Zr4ZnC2Sb (P-6m2)

This crystal was derived from Zr4SnC2Sb (P-6m2) by replacing Sn by Zn.

How was it computed?
PBEsol: plane-wave DFT, gave the structure
HSE06: hybrid DFT, relaxed for itself
MACE-MPA-0: machine-learned potential, relaxed for itself

Computing times, on virtual CPUs of a shared AMD EPYC server
Method | k-points | One run
PBEsol | 12×12×3 | 44 s on 1 CPU
r2SCAN | 12×12×3 | 71 s on 1 CPU
HSE06 | 10×10×3 | 1.9 min on 6 CPUs
MACE-MPA-0 | n/a | under 1 s on 1 CPU
One run is the wall time to compute the 8-atom cell from scratch, at fixed geometry with those k-points, plus any analysis of its bands, orbitals and charges, which differs between methods.

The formation energy's elemental references include diamond-cubic C. HSE06 tends to make a metal's bands too wide and its moments too large, so a GGA is often nearer to measurement. The density of states is a broadened average over interpolated bands, and can be 20% or more from the value at the Fermi level itself.

Where are the atoms?
The crystal is hexagonal (P-6m2). Its primitive cell in JSON:
{"lattice_angstrom": [[3.3395, 0.0, 0.0], [-1.6698, 2.8921, 0.0], [0.0, 0.0, 14.0869]], "species": ["C", "C", "Zr", "Zr", "Zr", "Zr", "Zn", "Sb"], "fractional": [[0.6667, 0.3333, 0.2467], [0.6667, 0.3333, 0.7533], [0.0, 0.0, 0.3357], [0.0, 0.0, 0.6643], [0.3333, 0.6667, 0.1591], [0.3333, 0.6667, 0.8409], [0.0, 0.0, 0.0], [0.3333, 0.6667, 0.5]]}

What is known of its stability?
At 0 K, MACE-MPA-0 finds no imaginary vibration in a supercell of 32 atoms.

What does the calculation predict?
Formation energy (eV/atom): PBEsol gives −0.723, HSE06 gives −0.778, MACE-MPA-0 gives −0.711
Volume per atom (Å³): PBEsol gives 17.01, HSE06 gives 17.43, MACE-MPA-0 gives 17.51
Bulk modulus (GPa): PBEsol gives 128, MACE-MPA-0 gives 119
Density of states at E_F (states/eV per atom): PBEsol gives 0.56, HSE06 gives 0.41
Shear modulus (GPa): PBEsol gives 55, MACE-MPA-0 gives 59

It has no band gap in PBEsol, and the states at the Fermi level are mainly Zr d. It has none in HSE06 either.